Relaxed structures: LaPd2Al

In LaPd2Al, every Pd atom was replaced by Fe, Co, Pt or Au. Each began in the structure of LaPd2Al, and the atoms and the lattice relaxed within its symmetry.

LaPd2Al (R-3m), relaxed in mBEEF (VASP):
{"group": "R-3m", "cell": {"a": 4.345, "c": 15.157}, "sites": [["Al", "3b", 0, 0, 0.5], ["La", "3a", 0, 0, 0], ["Pd", "6c", 0, 0, 0.2071]]}

LaPd2Al (R-3m), relaxed in HSE12s (our DFT code):
{"group": "R-3m", "cell": {"a": 4.421, "c": 14.81}, "sites": [["Al", "3b", 0, 0, 0.5], ["La", "3a", 0, 0, 0], ["Pd", "6c", 0, 0, 0.2073]]}

LaFe2Al (R-3m), spin-polarized, relaxed in PBEsol (our DFT code):
{"group": "R-3m", "cell": {"a": 4.225, "c": 14.452}, "sites": [["Al", "3b", 0, 0, 0.5], ["Fe", "6c", 0, 0, 0.1839], ["La", "3a", 0, 0, 0]]}

LaFe2Al (R-3m), spin-polarized, relaxed in mBEEF (VASP):
{"group": "R-3m", "cell": {"a": 4.283, "c": 14.651}, "sites": [["Al", "3b", 0, 0, 0.5], ["Fe", "6c", 0, 0, 0.1833], ["La", "3a", 0, 0, 0]]}

LaFe2Al (R-3m), spin-polarized, relaxed in HSE06 (our DFT code) (doubtful):
{"group": "R-3m", "cell": {"a": 4.388, "c": 15.09}, "sites": [["Al", "3b", 0, 0, 0.5], ["Fe", "6c", 0, 0, 0.1894], ["La", "3a", 0, 0, 0]]}

LaCo2Al (R-3m), spin-polarized, relaxed in PBEsol (our DFT code) (doubtful: it relaxed to a cell whose proportions differ from the given one's by over 8%):
{"group": "R-3m", "cell": {"a": 4.195, "c": 14.23}, "sites": [["Al", "3b", 0, 0, 0.5], ["Co", "6c", 0, 0, 0.1815], ["La", "3a", 0, 0, 0]]}

LaCo2Al (R-3m), spin-polarized, relaxed in mBEEF (VASP):
{"group": "R-3m", "cell": {"a": 4.198, "c": 15.259}, "sites": [["Al", "3b", 0, 0, 0.5], ["Co", "6c", 0, 0, 0.1793], ["La", "3a", 0, 0, 0]]}

LaCo2Al (R-3m), spin-polarized, relaxed in HSE12s (our DFT code):
{"group": "R-3m", "cell": {"a": 4.386, "c": 15.606}, "sites": [["Al", "3b", 0, 0, 0.5], ["Co", "6c", 0, 0, 0.1896], ["La", "3a", 0, 0, 0]]}

LaCo2Al (R-3m), spin-polarized, relaxed in HSE06 (our DFT code):
{"group": "R-3m", "cell": {"a": 4.304, "c": 15.616}, "sites": [["Al", "3b", 0, 0, 0.5], ["Co", "6c", 0, 0, 0.1854], ["La", "3a", 0, 0, 0]]}

LaPt2Al (R-3m), relaxed in mBEEF (VASP):
{"group": "R-3m", "cell": {"a": 4.279, "c": 15.506}, "sites": [["Al", "3b", 0, 0, 0.5], ["La", "3a", 0, 0, 0], ["Pt", "6c", 0, 0, 0.208]]}

LaPt2Al (R-3m), relaxed in HSE12s (our DFT code):
{"group": "R-3m", "cell": {"a": 4.35, "c": 15.248}, "sites": [["Al", "3b", 0, 0, 0.5], ["La", "3a", 0, 0, 0], ["Pt", "6c", 0, 0, 0.2079]]}

LaPt2Al (R-3m), relaxed in HSE06 (our DFT code):
{"group": "R-3m", "cell": {"a": 4.354, "c": 15.227}, "sites": [["Al", "3b", 0, 0, 0.5], ["La", "3a", 0, 0, 0], ["Pt", "6c", 0, 0, 0.2082]]}

LaAu2Al (R-3m), relaxed in PBEsol (our DFT code):
{"group": "R-3m", "cell": {"a": 4.417, "c": 15.632}, "sites": [["Al", "3b", 0, 0, 0.5], ["Au", "6c", 0, 0, 0.2139], ["La", "3a", 0, 0, 0]]}

LaAu2Al (R-3m), relaxed in LDA (GPAW):
{"group": "R-3m", "cell": {"a": 4.382, "c": 15.572}, "sites": [["Al", "3b", 0, 0, 0.5], ["Au", "6c", 0, 0, 0.2147], ["La", "3a", 0, 0, 0]]}

LaAu2Al (R-3m), relaxed in mBEEF (VASP):
{"group": "R-3m", "cell": {"a": 4.368, "c": 16.174}, "sites": [["Al", "3b", 0, 0, 0.5], ["Au", "6c", 0, 0, 0.2129], ["La", "3a", 0, 0, 0]]}

LaAu2Al (R-3m), relaxed in HSE12s (our DFT code):
{"group": "R-3m", "cell": {"a": 4.477, "c": 15.784}, "sites": [["Al", "3b", 0, 0, 0.5], ["Au", "6c", 0, 0, 0.2117], ["La", "3a", 0, 0, 0]]}

LaAu2Al (R-3m), relaxed in HSE06 (our DFT code):
{"group": "R-3m", "cell": {"a": 4.461, "c": 15.847}, "sites": [["Al", "3b", 0, 0, 0.5], ["Au", "6c", 0, 0, 0.2125], ["La", "3a", 0, 0, 0]]}

LaCo2Al (R-3m), held on the lattice of LaPd2Al, spin-polarized, relaxed in r2SCAN (our DFT code):
{"group": "R-3m", "cell": {"a": 4.385, "c": 15.066}, "sites": [["Al", "3b", 0, 0, 0.5], ["Co", "6c", 0, 0, 0.1783], ["La", "3a", 0, 0, 0]]}

LaCo2Al (R-3m), held on the lattice of LaPd2Al, spin-polarized, relaxed in PBEsol (our DFT code):
{"group": "R-3m", "cell": {"a": 4.361, "c": 14.733}, "sites": [["Al", "3b", 0, 0, 0.5], ["Co", "6c", 0, 0, 0.1767], ["La", "3a", 0, 0, 0]]}

LaCo2Al (R-3m), held on the lattice of LaPd2Al, spin-polarized, relaxed in mBEEF (VASP):
{"group": "R-3m", "cell": {"a": 4.345, "c": 15.157}, "sites": [["Al", "3b", 0, 0, 0.5], ["Co", "6c", 0, 0, 0.1789], ["La", "3a", 0, 0, 0]]}

LaCo2Al (R-3m), held on the lattice of LaPd2Al, spin-polarized, relaxed in HSE12s (our DFT code) (doubtful):
{"group": "R-3m", "cell": {"a": 4.421, "c": 14.809}, "sites": [["Al", "3b", 0, 0, 0.5], ["Co", "6c", 0, 0, 0.1936], ["La", "3a", 0, 0, 0]]}

LaCo2Al (R-3m), held on the lattice of LaPd2Al, spin-polarized, relaxed in HSE06 (our DFT code):
{"group": "R-3m", "cell": {"a": 4.422, "c": 14.788}, "sites": [["Al", "3b", 0, 0, 0.5], ["Co", "6c", 0, 0, 0.1897], ["La", "3a", 0, 0, 0]]}
